Ca5Au4Mg (P4/mmm)

This crystal was built from Ca5Au4In (P4/mmm) by replacing In by Mg.

VASP relaxed the cell in r2SCAN, with PBE PAW potentials (Mg, Ca_sv, Au), a 450 eV cutoff, Gaussian smearing of 0.1 eV. A copy was also relaxed with PBEsol (VASP) and the machine-learned potential SevenNet-0.

Computing times, on virtual CPUs of a shared Intel Xeon server
Method | k-points | One run
r2SCAN (VASP) | 8×8×2 | not given
r2SCAN (GPAW) | 8×8×2 | 7.5 min on 8 CPUs
PBEsol (VASP) | 8×8×2 | not given
MS-B86bl (VASP) | 8×8×2 | not given
SevenNet-0 | n/a | under 1 s on 1 CPU
One run is the wall time to compute the 10-atom cell from scratch, at fixed geometry with those k-points, plus any analysis of its bands, orbitals and charges, which differs between methods.

The density of states is a broadened average over interpolated bands, and can be 20% or more from the value at the Fermi level itself.

The crystal is tetragonal (P4/mmm). Its primitive cell in POSCAR format:
Ca5Au4Mg
1.0
3.6493 0 0
0 3.6493 0
0 0 18.7926
Ca Mg Au
5 1 4
Direct
0 0 0
0 0 0.1891
0 0 0.8109
0 0 0.3763
0 0 0.6237
0.5 0.5 0.5
0.5 0.5 0.0953
0.5 0.5 0.9047
0.5 0.5 0.2864
0.5 0.5 0.7136

Formation energy (eV/atom): r2SCAN gives −0.676, PBEsol gives −0.619, SevenNet-0 gives −0.680
Volume per atom (Å³): r2SCAN gives 25.03, PBEsol gives 24.22, SevenNet-0 gives 25.68
Bulk modulus (GPa): SevenNet-0 gives 39
Density of states at E_F (states/eV per atom): r2SCAN gives 0.65, PBEsol gives 0.66

It has no band gap in r2SCAN, and the states at the Fermi level are mainly Au p and Ca d.

At 0 K, SevenNet-0 finds a vibration that is very soft or unstable.